Computed properties of TiNb2Ga3 (Cmmm)

This crystal was built from TiV2Ga3 (Cmmm) by replacing V by Nb.

How was it computed?
We optimised the atoms and lattice with plane-wave r2SCAN, keeping the symmetry. For comparison we relaxed it with the hybrid HSE06 and PBEsol.

Computing times, on virtual CPUs of a shared AMD EPYC server
Method | k-points | One run
r2SCAN | 10×10×9 | 74 s on 1 CPU
PBEsol | 10×10×9 | 44 s on 1 CPU
r2SCAN+D3(BJ) | 10×10×9 | 44 s on 1 CPU
HSE06 | 8×8×7 | 50 s on 6 CPUs
One run is the wall time to compute the 6-atom cell from scratch, at fixed geometry with those k-points, plus any analysis of its bands, orbitals and charges, which differs between methods.

HSE06 tends to make a metal's bands too wide and its moments too large, so a GGA is often nearer to measurement. The density of states is a broadened average over interpolated bands, and can be 20% or more from the value at the Fermi level itself.

What does the calculation predict?
Property | Method and value
Formation energy (eV/atom) | r2SCAN gives −0.401, HSE06 gives −0.430, PBEsol gives −0.383
Volume per atom (Å³) | r2SCAN gives 16.01, HSE06 gives 15.98, PBEsol gives 15.67
Bulk modulus (GPa) | r2SCAN gives 149, HSE06 gives 150, PBEsol gives 152
Density of states at E_F (states/eV per atom) | r2SCAN gives 0.41, HSE06 gives 0.29, PBEsol gives 0.43
Shear modulus (GPa) | r2SCAN gives 59, HSE06 gives 66, PBEsol gives 55
Debye temperature from elasticity (K) | r2SCAN gives 366, HSE06 gives 387, PBEsol gives 353

It has no band gap in r2SCAN, and the states at the Fermi level are mainly Nb d and Ti d. It has none in HSE06 either.

What is known of its stability?
At 0 K, PBEsol finds no imaginary vibration at the zone centre.

Where are the atoms?
data_TiNb2Ga3
_symmetry_space_group_name_H-M 'Cmmm'
_symmetry_Int_Tables_number 65
_cell_length_a 3.955
_cell_length_b 11.909
_cell_length_c 4.078
_cell_angle_alpha 90
_cell_angle_beta 90
_cell_angle_gamma 90
loop_
_atom_site_label
_atom_site_fract_x
_atom_site_fract_y
_atom_site_fract_z
Ti1 0 0 0
Nb1 0 0.3345 0
Ga1 0 0.5 0.5
Ga2 0 0.1646 0.5